Relaxed structures: Hf5Ir3

The amount of Au in Hf5Ir3 was varied, by putting it in place of one Ir atom in cells of 32 and 16 atoms. In each cell the atoms and the lattice relaxed.

Hf5Ir3 (P63/mcm), relaxed in HISS:
{"group": "P6_3/mcm", "cell": {"a": 7.923, "c": 5.522}, "sites": [["Hf", "4d", "1/3", "2/3", 0], ["Hf", "6g", 0, 0.2412, 0.25], ["Ir", "6g", 0, 0.4035, 0.75]]}

Au substituting for Ir in Hf5Ir3 (P63/mcm), 8.33% Au, relaxed in r2SCAN:
{"group": "Amm2", "cell": {"a": 10.994, "b": 13.844, "c": 7.958}, "sites": [["Au", "2b", 0.5, 0, 0.6], ["Hf", "2a", 0, 0, 0.2421], ["Hf", "2b", 0.5, 0, 0.2392], ["Hf", "4c", 0.2468, 0, 0.7582], ["Hf", "4d", 0, 0.1213, 0.879], ["Hf", "4e", 0.5, 0.1234, 0.8879], ["Hf", "8f", 0.1249, 0.1659, 0.499], ["Hf", "8f", 0.2484, 0.1203, 0.1219], ["Hf", "8f", 0.3739, 0.1721, 0.4982], ["Ir", "2a", 0, 0, 0.6011], ["Ir", "4c", 0.2489, 0, 0.3992], ["Ir", "4d", 0, 0.1999, 0.1991], ["Ir", "4e", 0.5, 0.1999, 0.1999], ["Ir", "8f", 0.2508, 0.1989, 0.7987]]}

Au substituting for Ir in Hf5Ir3 (P63/mcm), 8.33% Au, relaxed in PBEsol:
{"group": "Amm2", "cell": {"a": 10.83, "b": 13.781, "c": 7.94}, "sites": [["Au", "2b", 0.5, 0, 0.5998], ["Hf", "2a", 0, 0, 0.2423], ["Hf", "2b", 0.5, 0, 0.2374], ["Hf", "4c", 0.2471, 0, 0.7591], ["Hf", "4d", 0, 0.1211, 0.8795], ["Hf", "4e", 0.5, 0.1239, 0.8874], ["Hf", "8f", 0.1247, 0.1662, 0.4994], ["Hf", "8f", 0.2487, 0.1204, 0.1214], ["Hf", "8f", 0.3738, 0.1706, 0.498], ["Ir", "2a", 0, 0, 0.6026], ["Ir", "4c", 0.2491, 0, 0.3987], ["Ir", "4d", 0, 0.1995, 0.1992], ["Ir", "4e", 0.5, 0.1996, 0.1992], ["Ir", "8f", 0.251, 0.1986, 0.7992]]}

Au substituting for Ir in Hf5Ir3 (P63/mcm), 8.33% Au, relaxed in HSE06:
{"group": "Amm2", "cell": {"a": 11.045, "b": 13.891, "c": 7.934}, "sites": [["Au", "2b", 0.5, 0, 0.5978], ["Hf", "2a", 0, 0, 0.2418], ["Hf", "2b", 0.5, 0, 0.2409], ["Hf", "4c", 0.2469, 0, 0.7574], ["Hf", "4d", 0, 0.1215, 0.8787], ["Hf", "4e", 0.5, 0.1229, 0.8886], ["Hf", "8f", 0.1249, 0.1654, 0.4986], ["Hf", "8f", 0.2481, 0.1202, 0.1229], ["Hf", "8f", 0.3739, 0.1741, 0.4982], ["Ir", "2a", 0, 0, 0.5976], ["Ir", "4c", 0.2494, 0, 0.4018], ["Ir", "4d", 0, 0.2009, 0.2002], ["Ir", "4e", 0.5, 0.201, 0.2012], ["Ir", "8f", 0.25, 0.1998, 0.7968]]}

Au substituting for Ir in Hf5Ir3 (P63/mcm), 16.7% Au, relaxed in r2SCAN:
16
Lattice="0 0 5.4846 3.9939 6.958 0 -3.9939 6.958 0" pbc="T T T"
Hf -0.9 1.729 1.371
Ir 1.59 2.782 1.371
Hf -2.079 6.958 1.371
Au 0.802 6.958 1.371
Ir 1.59 11.134 1.371
Hf -0.9 12.187 1.371
Hf -0.024 4.574 2.754
Hf -0.024 9.342 2.754
Ir 2.374 4.202 4.113
Hf -3.007 5.288 4.113
Ir -0.811 6.958 4.113
Hf 2.07 6.958 4.113
Hf -3.007 8.628 4.113
Ir 2.374 9.714 4.113
Hf -0.024 4.574 5.473
Hf -0.024 9.342 5.473

Au substituting for Ir in Hf5Ir3 (P63/mcm), 16.7% Au, relaxed in PBEsol:
16
Lattice="0 0 5.4047 3.987 6.9176 0 -3.987 6.9176 0" pbc="T T T"
Hf -0.899 1.724 1.351
Ir 1.586 2.764 1.351
Hf -2.087 6.918 1.351
Au 0.801 6.918 1.351
Ir 1.586 11.071 1.351
Hf -0.899 12.111 1.351
Hf -0.022 4.565 2.713
Hf -0.022 9.27 2.713
Ir 2.374 4.18 4.054
Hf -3.009 5.254 4.054
Ir -0.812 6.918 4.054
Hf 2.083 6.918 4.054
Hf -3.009 8.582 4.054
Ir 2.374 9.655 4.054
Hf -0.022 4.565 5.394
Hf -0.022 9.27 5.394

Au substituting for Ir in Hf5Ir3 (P63/mcm), 16.7% Au, relaxed in HSE06:
16
Lattice="0 0 5.5157 3.9789 6.9875 0 -3.9789 6.9875 0" pbc="T T T"
Hf -0.894 1.731 1.379
Ir 1.593 2.807 1.379
Hf -2.061 6.987 1.379
Au 0.782 6.987 1.379
Ir 1.593 11.168 1.379
Hf -0.894 12.244 1.379
Hf -0.028 4.568 2.768
Hf -0.028 9.406 2.768
Ir 2.346 4.206 4.137
Hf -2.98 5.316 4.137
Ir -0.788 6.987 4.137
Hf 2.049 6.987 4.137
Hf -2.98 8.659 4.137
Ir 2.346 9.769 4.137
Hf -0.028 4.568 5.506
Hf -0.028 9.406 5.506

Au substituting for Ir in Hf5Ir3 (P63/mcm), 16.7% Au, relaxed in HISS:
16
Lattice="0 0 5.5149 3.9704 6.9734 0 -3.9704 6.9734 0" pbc="T T T"
Hf -0.895 1.728 1.379
Ir 1.593 2.811 1.379
Hf -2.055 6.973 1.379
Au 0.775 6.973 1.379
Ir 1.593 11.136 1.379
Hf -0.895 12.219 1.379
Hf -0.03 4.558 2.766
Hf -0.03 9.389 2.766
Ir 2.334 4.189 4.136
Hf -2.972 5.303 4.136
Ir -0.772 6.973 4.136
Hf 2.05 6.973 4.136
Hf -2.972 8.644 4.136
Ir 2.334 9.757 4.136
Hf -0.03 4.558 5.506
Hf -0.03 9.389 5.506
